Tetragonal HfAl2Mn3 from first principles

This crystal was modelled from HfTi2Mn3 (P4/mmm) by replacing Ti by Al.

We optimised the atoms and lattice with plane-wave r2SCAN, keeping the symmetry. For comparison we relaxed it with PBEsol and the machine-learned potential MACE-MPA-0.

Computing times, on virtual CPUs of a shared AMD EPYC server
Method | k-points | One run
r2SCAN | 13×13×5 | 83 s on 1 CPU
PBEsol | 13×13×5 | 56 s on 1 CPU
r2SCAN (second run) | 13×13×5 | 64 s on 1 CPU
MACE-MPA-0 | n/a | under 1 s on 1 CPU
PBEsol+DMFT (w2dynamics) | 14×14×4 | not given
One run is the wall time to compute the 6-atom cell from scratch, at fixed geometry with those k-points, plus any analysis of its bands, orbitals and charges, which differs between methods. DMFT's k-points and times are for primitive cells, which can have fewer atoms, and one run covers its bands and all the iterations of its loop.

r2SCAN tends to overstate a metal's moments. The formation energy's elemental references include antiferromagnetic fcc Mn. Bulk HfAl2Mn3 was computed with parallel spins. At its relaxed geometry under PBEsol, the lower of two antiparallel starts ends about 25 meV per magnetic atom higher, and no other order was tried. That test may not hold for r2SCAN, which finds much larger moments.

data_HfAl2Mn3
_symmetry_space_group_name_H-M 'P4/mmm'
_symmetry_Int_Tables_number 123
_cell_length_a 3.106
_cell_length_b 3.106
_cell_length_c 9.577
_cell_angle_alpha 90
_cell_angle_beta 90
_cell_angle_gamma 90
loop_
_atom_site_label
_atom_site_fract_x
_atom_site_fract_y
_atom_site_fract_z
Al1 0 0 0.3435
Mn1 0.5 0.5 0.5
Mn2 0.5 0.5 0.1919
Hf1 0 0 0

Method | Formation energy (eV/atom) | Spin moment per atom (μB) | Volume per atom (Å³) | Bulk modulus (GPa)
r2SCAN | −0.229 | 1.53 | 15.40 | n/a
PBEsol | −0.174 | 0.78 | 13.54 | 156
MACE-MPA-0 | −0.222 | n/a | 14.25 | 104

It has no band gap in r2SCAN. The hybrid HSE06 in a DFT program has no result, as its electronic state failed the program's own checks. Dynamical mean-field theory (PBEsol+DMFT in w2dynamics; U = 6 eV and J = 0.76 eV on Mn d) describes the paramagnet at 600 K. Such results depend on U and J. The paramagnet is a bad metal, in which d electrons of Mn scatter too strongly to form quasiparticles, so it has no mass enhancement. It has unscreened d moments of up to 2.8 μB.

At 0 K, r2SCAN finds no imaginary vibration at the zone centre.